Trigonal Na4PI from first principles

Na4PI was built from Na4PBr (R-3m; itself made from Na2Te by substitution) by replacing Br by I.

Method
PBEsol: plane-wave DFT (VASP), gave the structure
HSE06: hybrid DFT (VASP), at the PBEsol geometry
MACE-MPA-0: machine-learned potential, relaxed for itself
r2SCAN: meta-GGA DFT (GPAW), at the PBEsol geometry

Computing times, on virtual CPUs of a shared server
Method | k-points | One run
PBEsol (VASP) | 7×7×7 | not given
r2SCAN (GPAW) | 7×7×7 | 8.4 min on 2 CPUs
HSE06 (VASP) | 4×4×4 | not given
MACE-MPA-0 | n/a | under 1 s on 1 CPU
One run is the wall time to compute the 6-atom cell from scratch, at fixed geometry with those k-points, plus any analysis of its bands, orbitals and charges, which differs between methods.

Spin-orbit coupling is left out of the properties listed below, though the crystal holds I. The formation energy's elemental references include the I2 molecule and orthorhombic P.

Properties
Property | Method and value
Band gap (eV) | PBEsol gives 0.20, HSE06 gives 0.89, r2SCAN gives 0.64
Formation energy (eV/atom) | PBEsol gives −0.652, MACE-MPA-0 gives −0.649
Volume per atom (Å³) | PBEsol gives 30.43, MACE-MPA-0 gives 31.06
Bulk modulus (GPa) | PBEsol gives 16, MACE-MPA-0 gives 13
Shear modulus (GPa) | PBEsol gives 10, MACE-MPA-0 gives 9
Debye temperature from elasticity (K) | PBEsol gives 223, MACE-MPA-0 gives 207

The PBEsol gap is so narrow that the bands may be crossed or inverted.

Stability
At 0 K, PBEsol finds no imaginary vibration at the zone centre.

Structure
The crystal is trigonal (R-3m). Its primitive cell in JSON:
{"lattice_angstrom": [[-4.9487, 0.0, 0.0], [2.4744, -4.2857, 0.0], [2.4744, 1.4286, 8.6086]], "species": ["Na", "Na", "Na", "Na", "P", "I"], "fractional": [[0.7029, 0.3514, 0.0543], [0.208, 0.104, 0.312], [0.792, 0.896, 0.688], [0.2971, 0.6486, 0.9457], [0.0, 0.0, 0.0], [0.0, 0.5, 0.5]]}